Relaxed structures: MoSiC2

In MoSiC2, every Si atom was replaced by V, Ge or Ta. Each began in the structure of MoSiC2, and the atoms and the lattice relaxed within its symmetry.

MoSiC2 (R3m), relaxed in r2SCAN+SOC:
{"group": "R3m", "cell": {"a": 3.105, "c": 16.682}, "sites": [["C", "3a", 0, 0, 0.0096], ["C", "3a", 0, 0, 0.4925], ["Mo", "3a", 0, 0, 0.6211], ["Si", "3a", 0, 0, 0.1268]]}

MoVC2 (R3m), relaxed in PBEsol:
{"group": "R3m", "cell": {"a": 3.206, "c": 15.916}, "sites": [["C", "3a", 0, 0, 0.0048], ["C", "3a", 0, 0, 0.4964], ["Mo", "3a", 0, 0, 0.6222], ["V", "3a", 0, 0, 0.1266]]}

MoVC2 (R3m), relaxed in r2SCAN+SOC:
{"group": "R3m", "cell": {"a": 3.228, "c": 15.984}, "sites": [["C", "3a", 0, 0, 0.0045], ["C", "3a", 0, 0, 0.4966], ["Mo", "3a", 0, 0, 0.6224], ["V", "3a", 0, 0, 0.1266]]}

MoGeC2 (R3m), relaxed in PBEsol:
{"group": "R3m", "cell": {"a": 3.169, "c": 17.018}, "sites": [["C", "3a", 0, 0, 0.5018], ["C", "3a", 0, 0, 0.9949], ["Ge", "3a", 0, 0, 0.8741], ["Mo", "3a", 0, 0, 0.3792]]}

MoGeC2 (R3m), relaxed in r2SCAN+SOC:
{"group": "R3m", "cell": {"a": 3.188, "c": 17.037}, "sites": [["C", "3a", 0, 0, 0.005], ["C", "3a", 0, 0, 0.4976], ["Ge", "3a", 0, 0, 0.1261], ["Mo", "3a", 0, 0, 0.6213]]}

MoTaC2 (R3m), relaxed in PBEsol:
{"group": "R3m", "cell": {"a": 3.35, "c": 16.204}, "sites": [["C", "3a", 0, 0, 0.5028], ["C", "3a", 0, 0, 0.9962], ["Mo", "3a", 0, 0, 0.6265], ["Ta", "3a", 0, 0, 0.1246]]}

MoTaC2 (R3m), relaxed in r2SCAN+SOC:
{"group": "R3m", "cell": {"a": 3.363, "c": 16.326}, "sites": [["C", "3a", 0, 0, 0.0032], ["C", "3a", 0, 0, 0.4976], ["Mo", "3a", 0, 0, 0.3739], ["Ta", "3a", 0, 0, 0.8753]]}

MoGeC2 (R3m), held on the lattice of MoSiC2, relaxed in r2SCAN:
{"group": "R3m", "cell": {"a": 3.105, "c": 16.682}, "sites": [["C", "3a", 0, 0, 0.0065], ["C", "3a", 0, 0, 0.4971], ["Ge", "3a", 0, 0, 0.1256], ["Mo", "3a", 0, 0, 0.6208]]}

MoGeC2 (R3m), held on the lattice of MoSiC2, relaxed in PBEsol:
{"group": "R3m", "cell": {"a": 3.089, "c": 16.652}, "sites": [["C", "3a", 0, 0, 0.0066], ["C", "3a", 0, 0, 0.4976], ["Ge", "3a", 0, 0, 0.1254], ["Mo", "3a", 0, 0, 0.6204]]}

MoGeC2 (R3m), held on the lattice of MoSiC2, relaxed in r2SCAN+SOC:
{"group": "R3m", "cell": {"a": 3.105, "c": 16.682}, "sites": [["C", "3a", 0, 0, 0.0065], ["C", "3a", 0, 0, 0.4971], ["Ge", "3a", 0, 0, 0.1256], ["Mo", "3a", 0, 0, 0.6208]]}
